Relaxed structures: WMoCr

One point defect at a time was put into WMoCr: Cr vacancy (next to 3 Cr, 5 Mo and 6 W); W vacancy (14-fold site). The perfect cell has 36 atoms. Its lattice was held, and the atoms relaxed.

WMoCr (P3m1), relaxed in PBEsol:
{"group": "P3m1", "cell": {"a": 4.303, "c": 5.284}, "sites": [["Cr", "1b", "1/3", "2/3", 0.1649], ["Cr", "1c", "2/3", "1/3", 0.8381], ["Mo", "1a", 0, 0, 0.4999], ["Mo", "1c", "2/3", "1/3", 0.3277], ["W", "1a", 0, 0, 0], ["W", "1b", "1/3", "2/3", 0.6757]]}

A neutral Cr vacancy (next to 3 Cr, 5 Mo and 6 W) in WMoCr (P3m1), 36-atom cell, relaxed in r2SCAN:
{"group": "P31m", "cell": {"a": 7.497, "c": 10.627}, "sites": [["Cr", "1a", 0, 0, 0.4193], ["Cr", "2b", "1/3", "2/3", 0.4193], ["Cr", "2b", "1/3", "2/3", 0.9198], ["Cr", "3c", 0, 0.6669, 0.5825], ["Cr", "3c", 0, 0.6672, 0.0813], ["Mo", "1a", 0, 0, 0.1601], ["Mo", "1a", 0, 0, 0.6645], ["Mo", "2b", "1/3", "2/3", 0.1635], ["Mo", "2b", "1/3", "2/3", 0.6632], ["Mo", "3c", 0, 0.3332, 0.2493], ["Mo", "3c", 0, 0.3337, 0.7507], ["W", "3c", 0, 0.3302, 0.9988], ["W", "3c", 0, 0.334, 0.4993], ["W", "3c", 0, 0.6667, 0.3382], ["W", "3c", 0, 0.6676, 0.8413]]}

A neutral Cr vacancy (next to 3 Cr, 5 Mo and 6 W) in WMoCr (P3m1), 36-atom cell, relaxed in PBEsol:
{"group": "P31m", "cell": {"a": 7.454, "c": 10.568}, "sites": [["Cr", "1a", 0, 0, 0.4191], ["Cr", "2b", "1/3", "2/3", 0.4191], ["Cr", "2b", "1/3", "2/3", 0.9196], ["Cr", "3c", 0, 0.6662, 0.0817], ["Cr", "3c", 0, 0.6673, 0.5828], ["Mo", "1a", 0, 0, 0.1603], ["Mo", "1a", 0, 0, 0.6651], ["Mo", "2b", "1/3", "2/3", 0.1636], ["Mo", "2b", "1/3", "2/3", 0.6635], ["Mo", "3c", 0, 0.3329, 0.2492], ["Mo", "3c", 0, 0.3342, 0.7505], ["W", "3c", 0, 0.3297, 0.9989], ["W", "3c", 0, 0.334, 0.4995], ["W", "3c", 0, 0.6666, 0.3377], ["W", "3c", 0, 0.668, 0.8409]]}

A neutral W vacancy (14-fold site) in WMoCr (P3m1), 36-atom cell, relaxed in r2SCAN:
{"group": "P31m", "cell": {"a": 7.497, "c": 10.627}, "sites": [["Cr", "1a", 0, 0, 0.0804], ["Cr", "1a", 0, 0, 0.5772], ["Cr", "2b", "1/3", "2/3", 0.0828], ["Cr", "2b", "1/3", "2/3", 0.5829], ["Cr", "3c", 0, 0.3348, 0.4189], ["Cr", "3c", 0, 0.3384, 0.9187], ["Mo", "3c", 0, 0.3336, 0.1619], ["Mo", "3c", 0, 0.3364, 0.6653], ["Mo", "3c", 0, 0.6664, 0.2502], ["Mo", "3c", 0, 0.6779, 0.7525], ["W", "1a", 0, 0, 0.3378], ["W", "2b", "1/3", "2/3", 0.3384], ["W", "2b", "1/3", "2/3", 0.8373], ["W", "3c", 0, 0.6682, 0.5018], ["W", "3c", 0, 0.6708, 0.9984]]}

A neutral W vacancy (14-fold site) in WMoCr (P3m1), 36-atom cell, relaxed in PBEsol:
{"group": "P31m", "cell": {"a": 7.454, "c": 10.568}, "sites": [["Cr", "1a", 0, 0, 0.0803], ["Cr", "1a", 0, 0, 0.5781], ["Cr", "2b", "1/3", "2/3", 0.0831], ["Cr", "2b", "1/3", "2/3", 0.5831], ["Cr", "3c", 0, 0.3348, 0.4188], ["Cr", "3c", 0, 0.3384, 0.9188], ["Mo", "3c", 0, 0.3331, 0.162], ["Mo", "3c", 0, 0.3368, 0.6656], ["Mo", "3c", 0, 0.6662, 0.2501], ["Mo", "3c", 0, 0.6781, 0.7524], ["W", "1a", 0, 0, 0.3372], ["W", "2b", "1/3", "2/3", 0.338], ["W", "2b", "1/3", "2/3", 0.8368], ["W", "3c", 0, 0.6685, 0.5019], ["W", "3c", 0, 0.6701, 0.9983]]}
